Relaxed structures: Ta5WCN5

In Ta5WCN5, one N atom in 10 (site 1 of 5) was replaced by F or S. All runs used one cell of 24 atoms, in which the atoms and the lattice relaxed.

Ta5WCN5 (Pm), relaxed in HSE06:
{"group": "Pm", "cell": {"a": 5.206, "b": 2.89, "c": 8.978, "beta": 90.47}, "sites": [["C", "1a", 0.6982, 0, 0.6999], ["N", "1a", 0.1096, 0, 0.4977], ["N", "1a", 0.1922, 0, 0.1904], ["N", "1a", 0.1926, 0, 0.8098], ["N", "1a", 0.6122, 0, 0.0033], ["N", "1a", 0.6979, 0, 0.3017], ["Ta", "1a", 0.5012, 0, 0.4987], ["Ta", "1b", 0.0004, 0.5, 0.3331], ["Ta", "1b", 0.4992, 0.5, 0.1676], ["Ta", "1b", 0.5019, 0.5, 0.8335], ["Ta", "1b", 0.9989, 0.5, 0.6666], ["W", "1a", 0.9957, 0, 0.9978]]}

Ta5WCN5 (Pm), relaxed in HISS:
{"group": "Pm", "cell": {"a": 5.188, "b": 2.883, "c": 8.945, "beta": 90.47}, "sites": [["C", "1b", 0.6985, 0.5, 0.7], ["N", "1b", 0.1094, 0.5, 0.4977], ["N", "1b", 0.1922, 0.5, 0.1905], ["N", "1b", 0.1927, 0.5, 0.8098], ["N", "1b", 0.6117, 0.5, 0.0033], ["N", "1b", 0.6982, 0.5, 0.3014], ["Ta", "1a", 0.0006, 0, 0.3333], ["Ta", "1a", 0.4988, 0, 0.1676], ["Ta", "1a", 0.5018, 0, 0.8332], ["Ta", "1a", 0.9989, 0, 0.6666], ["Ta", "1b", 0.5015, 0.5, 0.4988], ["W", "1b", 0.9955, 0.5, 0.9978]]}

F substituting for N (site 1 of 5) in Ta5WCN5 (Pm), 1 in 10, relaxed in r2SCAN:
24
Lattice="0 5.8388 0 -5.2354 2.9194 -0.0801 0.1383 -2.9194 9.0474" pbc="T T T"
W -0.021 0 0.082
Ta -2.45 1.521 1.485
Ta -2.45 4.317 1.485
F -4.139 5.839 1.614
N -4.141 2.919 1.706
C -1.513 0 2.68
C -1.407 2.919 2.655
Ta -5.184 4.321 3.015
Ta -5.184 7.357 3.015
N -4.582 2.919 4.514
Ta -2.532 2.919 4.477
N -4.595 5.839 4.477
Ta -2.554 5.839 4.485
Ta 0.065 -1.46 6.057
Ta 0.065 1.46 6.057
N -1.528 0 6.259
N -1.532 2.919 6.266
N -4.158 2.919 7.227
N -4.17 5.839 7.272
Ta -2.557 1.458 7.486
Ta -2.557 4.381 7.486
N -1.962 0 8.917
W -0.023 0 8.944
N -1.918 2.919 8.994

F substituting for N (site 1 of 5) in Ta5WCN5 (Pm), 1 in 10, relaxed in PBEsol:
24
Lattice="0 5.816 0 -5.2181 2.908 -0.0874 0.1512 -2.908 8.9942" pbc="T T T"
W -0.02 0 0.093
Ta -2.438 1.512 1.469
Ta -2.438 4.304 1.469
F -4.115 5.816 1.59
N -4.11 2.908 1.702
C -1.485 0 2.649
C -1.385 2.908 2.624
Ta -5.151 4.306 2.989
Ta -5.151 7.326 2.989
Ta -2.516 2.908 4.44
N -4.577 5.816 4.447
Ta -2.537 5.816 4.448
N -4.562 2.908 4.486
Ta 0.068 -1.455 6.026
Ta 0.068 1.455 6.026
N -1.518 0 6.222
N -1.52 2.908 6.229
N -4.137 2.908 7.177
N -4.149 5.816 7.222
Ta -2.546 1.454 7.44
Ta -2.546 4.362 7.44
N -1.958 0 8.862
W -0.023 0 8.898
N -1.904 2.908 8.936

F substituting for N (site 1 of 5) in Ta5WCN5 (Pm), 1 in 10, relaxed in HSE06:
24
Lattice="0 5.8254 0 -5.217 2.9127 -0.0827 0.1427 -2.9127 9.0132" pbc="T T T"
W -0.022 0 0.085
Ta -2.438 1.52 1.474
Ta -2.438 4.306 1.474
F -4.127 5.825 1.601
N -4.122 2.913 1.701
C -1.392 2.913 2.634
C -1.499 0 2.66
Ta -5.161 4.312 3.002
Ta -5.161 7.339 3.002
Ta -2.539 0 4.468
N -4.566 2.913 4.494
Ta -2.518 2.913 4.457
N -4.58 5.825 4.459
Ta 0.067 -1.457 6.036
Ta 0.067 1.457 6.036
N -1.516 0 6.241
N -1.523 2.913 6.247
N -4.143 2.913 7.197
N -4.152 5.825 7.242
Ta -2.548 1.453 7.457
Ta -2.548 4.372 7.457
N -1.956 0 8.88
W -0.019 0 8.916
N -1.909 2.913 8.959

F substituting for N (site 1 of 5) in Ta5WCN5 (Pm), 1 in 10, relaxed in HISS:
24
Lattice="0 5.8129 0 -5.1951 2.9064 -0.0808 0.1394 -2.9064 8.9825" pbc="T T T"
W -0.026 0 0.083
Ta -2.428 1.518 1.468
Ta -2.428 4.295 1.468
F -4.123 5.813 1.603
N -4.114 2.906 1.686
C -1.392 2.906 2.628
C -1.5 0 2.65
Ta -5.143 4.302 2.993
Ta -5.143 7.324 2.993
Ta -2.509 2.906 4.444
N -4.561 5.813 4.443
Ta -2.528 0 4.456
N -4.552 2.906 4.477
Ta 0.069 -1.454 6.014
Ta 0.069 1.454 6.014
N -1.505 0 6.226
N -1.515 2.906 6.229
N -4.128 2.906 7.174
N -4.134 5.813 7.217
Ta -2.539 1.451 7.433
Ta -2.539 4.362 7.433
N -1.943 0 8.85
W -0.008 0 8.89
N -1.908 2.906 8.929

S substituting for N (site 1 of 5) in Ta5WCN5 (Pm), 1 in 10, relaxed in r2SCAN:
24
Lattice="0 5.8605 0 -5.2842 2.9303 -0.0276 0.0474 -2.9303 9.1684" pbc="T T T"
W -0.002 0 0.022
Ta -2.49 1.522 1.524
Ta -2.49 4.339 1.524
S -4.307 5.86 1.621
N -4.251 2.93 1.72
C -1.58 0 2.781
C -1.562 2.93 2.828
Ta -0.02 1.415 3.186
Ta -0.02 4.446 3.186
Ta -2.626 0 4.603
N -4.673 2.93 4.634
Ta -2.625 2.93 4.609
N -4.674 5.861 4.634
Ta 0.023 -1.471 6.128
Ta 0.023 1.471 6.128
N -1.582 0 6.387
N -1.578 2.93 6.384
N -4.211 2.93 7.306
N -4.24 0 7.405
Ta -2.614 1.469 7.603
Ta -2.614 4.392 7.603
W -0.103 0 8.901
N -2.058 0 9.084
N -1.95 2.93 9.113

S substituting for N (site 1 of 5) in Ta5WCN5 (Pm), 1 in 10, relaxed in PBEsol:
24
Lattice="0 5.8356 0 -5.2576 2.9178 -0.0341 0.0587 -2.9178 9.1221" pbc="T T T"
W -0.003 0 0.029
Ta -2.472 1.515 1.509
Ta -2.472 4.32 1.509
S -4.282 5.836 1.603
N -4.219 2.918 1.719
C -1.56 0 2.755
C -1.538 2.918 2.804
Ta -0.007 1.409 3.17
Ta -0.007 4.426 3.17
Ta -2.606 0 4.574
N -4.648 2.918 4.608
Ta -2.604 2.918 4.58
N -4.649 5.836 4.604
Ta 0.027 -1.465 6.102
Ta 0.027 1.465 6.102
N -1.567 0 6.356
N -1.563 2.918 6.353
N -4.179 2.918 7.256
N -4.212 0 7.361
Ta -2.597 1.463 7.565
Ta -2.597 4.373 7.565
W -0.1 0 8.854
N -2.051 0 9.034
N -1.937 2.918 9.065

S substituting for N (site 1 of 5) in Ta5WCN5 (Pm), 1 in 10, relaxed in HSE06:
24
Lattice="0 5.8454 0 -5.2629 2.9227 -0.0321 0.0552 -2.9227 9.1377" pbc="T T T"
W -0.003 0 0.028
Ta -2.476 1.518 1.515
Ta -2.476 4.327 1.515
S -4.287 5.845 1.61
N -4.231 2.923 1.712
C -1.565 0 2.764
C -1.545 2.923 2.811
Ta -0.012 1.411 3.177
Ta -0.012 4.434 3.177
Ta -2.61 0 4.584
N -4.654 2.923 4.616
Ta -2.609 2.923 4.589
N -4.655 5.845 4.614
Ta 0.027 -1.467 6.109
Ta 0.027 1.467 6.109
N -1.57 0 6.367
N -1.567 2.923 6.366
N -4.191 2.923 7.276
N -4.22 5.845 7.376
Ta -2.601 1.464 7.577
Ta -2.601 4.381 7.577
W -0.098 0 8.87
N -2.046 0 9.05
N -1.938 2.923 9.08

S substituting for N (site 1 of 5) in Ta5WCN5 (Pm), 1 in 10, relaxed in HISS:
24
Lattice="0 5.8305 0 -5.2455 2.9152 -0.0314 0.054 -2.9152 9.105" pbc="T T T"
W -0.004 0 0.032
Ta -2.469 1.513 1.512
Ta -2.469 4.317 1.512
S -4.273 5.83 1.604
N -4.218 2.915 1.704
C -1.56 0 2.754
C -1.541 2.915 2.8
Ta -0.014 1.407 3.164
Ta -0.014 4.423 3.164
Ta -2.601 0 4.567
N -4.64 2.915 4.598
Ta -2.6 2.915 4.573
N -4.641 5.83 4.597
Ta 0.028 -1.464 6.086
Ta 0.028 1.464 6.086
N -1.562 0 6.348
N -1.56 2.915 6.346
N -4.177 2.915 7.251
N -4.206 5.83 7.349
Ta -2.593 1.46 7.55
Ta -2.593 4.37 7.55
W -0.1 0 8.836
N -2.04 0 9.02
N -1.935 2.915 9.047
